Relaxed structures: PdTa2S3Se3

Sheets with different numbers of layers were taken from layered PdTa2S3Se3, stacked as in the bulk. Each sheet stands free in vacuum, and its atoms and in-plane lattice relaxed.

PdTa2S3Se3 (Cm), relaxed in PBE+D3(BJ):
{"group": "Cm", "cell": {"a": 12.014, "b": 3.289, "c": 9.969, "beta": 114.28}, "sites": [["Pd", "2a", 0.4965, 0.5, 0.0007], ["S", "2a", 0.1697, 0.5, 0.5443], ["S", "2a", 0.2086, 0, 0.1228], ["S", "2a", 0.2835, 0.5, 0.8748], ["Se", "2a", 0.3499, 0, 0.4542], ["Se", "2a", 0.4978, 0.5, 0.2493], ["Se", "2a", 0.499, 0.5, 0.7553], ["Ta", "2a", 0.1769, 0.5, 0.288], ["Ta", "2a", 0.3181, 0, 0.7105]]}

A sheet of PdTa2S3Se3 (Cm), 1 layer, relaxed in PBE+D3(BJ):
9
Lattice="9.4119 -0.01 0 -0.5759 3.2518 0 0 0 16.5439" pbc="T T F"
S 1.467 0.26 6.499
Se 4.435 0.786 6.776
Se 6.908 2.9 6.807
Ta 2.414 2.104 7.839
Pd -0.001 0 8.296
Ta 6.396 1.133 8.669
S 4.431 2.462 9.425
Se 1.981 0.351 9.734
S 7.311 2.972 10.059

A sheet of PdTa2S3Se3 (Cm), 2 layers, relaxed in PBE+D3(BJ):
18
Lattice="9.4192 -0.0052 0 -0.5747 3.245 0 0 0 22.4227" pbc="T T F"
S 1.465 0.259 6.487
Se 4.441 0.787 6.761
Se 6.912 2.898 6.794
Ta 2.419 2.102 7.823
Pd 8.842 3.239 8.283
Ta 6.397 1.133 8.655
S 4.431 2.458 9.419
Se 1.979 0.351 9.711
S 7.315 2.969 10.039
S -0.018 1.67 12.393
Se 5.98 1.059 12.699
Se 2.943 2.195 12.682
Ta 1.495 0.265 13.741
Pd 7.918 1.402 14.171
Ta 4.902 2.541 14.565
S 3.512 0.622 15.326
Se 0.47 1.757 15.629
S 6.405 1.134 15.943
